Relaxed structures: LiH

Films of LiH with (001) faces were cut to different thicknesses. Each has the bulk's composition, and bare surfaces. The in-plane lattice was held at the bulk's, and all atoms relaxed.

LiH (Fm-3m), relaxed in RPBE (GPAW):
{"group": "Fm-3m", "cell": {"a": 4.074}, "sites": [["H", "4b", 0, 0, 0.5], ["Li", "4a", 0, 0, 0]]}

LiH (Fm-3m), relaxed in rSCAN (GPAW):
{"group": "Fm-3m", "cell": {"a": 4.004}, "sites": [["H", "4b", 0, 0, 0.5], ["Li", "4a", 0, 0, 0]]}

The (001) surface of LiH (Fm-3m), 4.0 Å film, relaxed in r2SCAN (VASP) (doubtful):
4
Lattice="2.8199 0 0 0 2.8199 0 0 0 15.0117" pbc="T T F"
H 0 0 6.504
Li 1.41 1.41 6.562
Li 0 0 8.449
H 1.41 1.41 8.508

The (001) surface of LiH (Fm-3m), 4.0 Å film, relaxed in PBE (VASP):
4
Lattice="2.8267 0 0 0 2.8267 0 0 0 15.0117" pbc="T T F"
H 0 0 6.499
Li 1.413 1.413 6.561
Li 0 0 8.451
H 1.413 1.413 8.513

The (001) surface of LiH (Fm-3m), 4.0 Å film, relaxed in RPBE (GPAW):
4
Lattice="2.8806 0 0 0 2.8806 0 0 0 15.0117" pbc="T T F"
H 0 0 6.476
Li 1.44 1.44 6.547
Li 0 0 8.465
H 1.44 1.44 8.536

The (001) surface of LiH (Fm-3m), 4.0 Å film, relaxed in rSCAN (GPAW):
4
Lattice="2.8312 0 0 0 2.8312 0 0 0 15.0117" pbc="T T F"
H 0 0 6.495
Li 1.416 1.416 6.551
Li 0 0 8.461
H 1.416 1.416 8.516

The (001) surface of LiH (Fm-3m), 10.1 Å film, relaxed in r2SCAN (VASP) (doubtful):
10
Lattice="2.8199 0 0 0 2.8199 0 0 0 21.0469" pbc="T T F"
H 0 0 6.546
Li 1.41 1.41 6.596
Li 0 0 8.542
H 1.41 1.41 8.544
H 0 0 10.523
Li 1.41 1.41 10.523
Li 0 0 12.505
H 1.41 1.41 12.503
H 0 0 14.5
Li 1.41 1.41 14.451

The (001) surface of LiH (Fm-3m), 10.1 Å film, relaxed in PBE (VASP):
10
Lattice="2.8267 0 0 0 2.8267 0 0 0 21.0469" pbc="T T F"
H 0 0 6.521
Li 1.413 1.413 6.575
Li 0 0 8.521
H 1.413 1.413 8.527
H 0 0 10.523
Li 1.413 1.413 10.523
Li 0 0 12.525
H 1.413 1.413 12.52
H 0 0 14.526
Li 1.413 1.413 14.472

The (001) surface of LiH (Fm-3m), 10.1 Å film, relaxed in RPBE (GPAW):
10
Lattice="2.8806 0 0 0 2.8806 0 0 0 21.0469" pbc="T T F"
H 0 0 6.442
Li 1.44 1.44 6.506
Li 0 0 8.483
H 1.44 1.44 8.49
H 0 0 10.523
Li 1.44 1.44 10.523
Li 0 0 12.564
H 1.44 1.44 12.556
Li 1.44 1.44 14.541
H 0 0 14.605

The (001) surface of LiH (Fm-3m), 10.1 Å film, relaxed in rSCAN (GPAW):
10
Lattice="2.8312 0 0 0 2.8312 0 0 0 21.0469" pbc="T T F"
H 0 0 6.505
Li 1.416 1.416 6.557
Li 0 0 8.514
H 1.416 1.416 8.519
H 0 0 10.523
Li 1.416 1.416 10.523
Li 0 0 12.533
H 1.416 1.416 12.528
H 0 0 14.542
Li 1.416 1.416 14.49

The (001) surface of LiH (Fm-3m), 16.1 Å film, relaxed in r2SCAN (VASP):
16
Lattice="2.8199 0 0 0 2.8199 0 0 0 27.0821" pbc="T T F"
H 0 0 6.546
Li 1.41 1.41 6.596
Li 0 0 8.542
H 1.41 1.41 8.547
H 0 0 10.539
Li 1.41 1.41 10.539
Li 0 0 12.538
H 1.41 1.41 12.54
H 0 0 14.542
Li 1.41 1.41 14.544
Li 0 0 16.543
H 1.41 1.41 16.543
H 0 0 18.535
Li 1.41 1.41 18.54
Li 0 0 20.486
H 1.41 1.41 20.536

The (001) surface of LiH (Fm-3m), 16.1 Å film, relaxed in PBE (VASP):
16
Lattice="2.8267 0 0 0 2.8267 0 0 0 27.0821" pbc="T T F"
H 0 0 6.539
Li 1.413 1.413 6.594
Li 0 0 8.54
H 1.413 1.413 8.545
H 0 0 10.54
Li 1.413 1.413 10.54
Li 0 0 12.541
H 1.413 1.413 12.541
H 0 0 14.541
Li 1.413 1.413 14.542
Li 0 0 16.542
H 1.413 1.413 16.542
H 0 0 18.537
Li 1.413 1.413 18.543
Li 0 0 20.488
H 1.413 1.413 20.543

The (001) surface of LiH (Fm-3m), 16.1 Å film, relaxed in RPBE (GPAW):
16
Lattice="2.8806 0 0 0 2.8806 0 0 0 27.0821" pbc="T T F"
H 0 0 6.397
Li 1.44 1.44 6.46
Li 0 0 8.438
H 1.44 1.44 8.446
H 0 0 10.478
Li 1.44 1.44 10.478
Li 0 0 12.52
H 1.44 1.44 12.52
H 0 0 14.562
Li 1.44 1.44 14.562
Li 0 0 16.604
H 1.44 1.44 16.604
H 0 0 18.636
Li 1.44 1.44 18.644
Li 0 0 20.622
H 1.44 1.44 20.685

The (001) surface of LiH (Fm-3m), 16.1 Å film, relaxed in rSCAN (GPAW):
16
Lattice="2.8312 0 0 0 2.8312 0 0 0 27.0821" pbc="T T F"
H 0 0 6.506
Li 1.416 1.416 6.555
Li 0 0 8.514
H 1.416 1.416 8.52
H 0 0 10.524
Li 1.416 1.416 10.524
Li 0 0 12.535
H 1.416 1.416 12.535
H 0 0 14.547
Li 1.416 1.416 14.547
Li 0 0 16.558
H 1.416 1.416 16.558
H 0 0 18.563
Li 1.416 1.416 18.568
Li 0 0 20.527
H 1.416 1.416 20.576

The (001) surface of LiH (Fm-3m), 22.1 Å film, relaxed in r2SCAN (VASP) (doubtful):
22
Lattice="2.8199 0 0 0 2.8199 0 0 0 33.1173" pbc="T T F"
H 0 0 6.447
Li 1.41 1.41 6.495
Li 0 0 8.452
H 1.41 1.41 8.455
H 0 0 10.457
Li 1.41 1.41 10.457
Li 0 0 12.469
H 1.41 1.41 12.476
H 0 0 14.516
Li 1.41 1.41 14.517
Li 0 0 16.559
H 1.41 1.41 16.559
H 0 0 18.602
Li 1.41 1.41 18.6
Li 0 0 20.648
H 1.41 1.41 20.642
H 0 0 22.66
Li 1.41 1.41 22.66
Li 0 0 24.666
H 1.41 1.41 24.662
Li 1.41 1.41 26.622
H 0 0 26.67

The (001) surface of LiH (Fm-3m), 22.1 Å film, relaxed in PBE (VASP):
22
Lattice="2.8267 0 0 0 2.8267 0 0 0 33.1173" pbc="T T F"
H 0 0 6.556
Li 1.413 1.413 6.611
Li 0 0 8.557
H 1.413 1.413 8.562
H 0 0 10.557
Li 1.413 1.413 10.558
Li 0 0 12.558
H 1.413 1.413 12.558
H 0 0 14.558
Li 1.413 1.413 14.558
Li 0 0 16.559
H 1.413 1.413 16.559
H 0 0 18.559
Li 1.413 1.413 18.559
Li 0 0 20.56
H 1.413 1.413 20.559
H 0 0 22.56
Li 1.413 1.413 22.56
Li 0 0 24.561
H 1.413 1.413 24.555
Li 1.413 1.413 26.506
H 0 0 26.561

The (001) surface of LiH (Fm-3m), 22.1 Å film, relaxed in RPBE (GPAW):
22
Lattice="2.8806 0 0 0 2.8806 0 0 0 33.1173" pbc="T T F"
H 0 0 6.393
Li 1.44 1.44 6.455
Li 0 0 8.438
H 1.44 1.44 8.443
H 0 0 10.468
Li 1.44 1.44 10.47
Li 0 0 12.496
H 1.44 1.44 12.499
H 0 0 14.532
Li 1.44 1.44 14.536
Li 0 0 16.559
H 1.44 1.44 16.559
H 0 0 18.585
Li 1.44 1.44 18.581
Li 0 0 20.621
H 1.44 1.44 20.619
H 0 0 22.649
Li 1.44 1.44 22.647
Li 0 0 24.679
H 1.44 1.44 24.675
H 0 0 26.724
Li 1.44 1.44 26.662

The (001) surface of LiH (Fm-3m), 22.1 Å film, relaxed in rSCAN (GPAW):
22
Lattice="2.8312 0 0 0 2.8312 0 0 0 33.1173" pbc="T T F"
H 0 0 6.446
Li 1.416 1.416 6.496
Li 0 0 8.463
H 1.416 1.416 8.47
H 0 0 10.487
Li 1.416 1.416 10.49
Li 0 0 12.505
H 1.416 1.416 12.507
H 0 0 14.53
Li 1.416 1.416 14.529
Li 0 0 16.559
H 1.416 1.416 16.559
H 0 0 18.587
Li 1.416 1.416 18.588
Li 0 0 20.612
H 1.416 1.416 20.611
H 0 0 22.63
Li 1.416 1.416 22.627
H 1.416 1.416 24.647
Li 0 0 24.654
Li 1.416 1.416 26.622
H 0 0 26.671
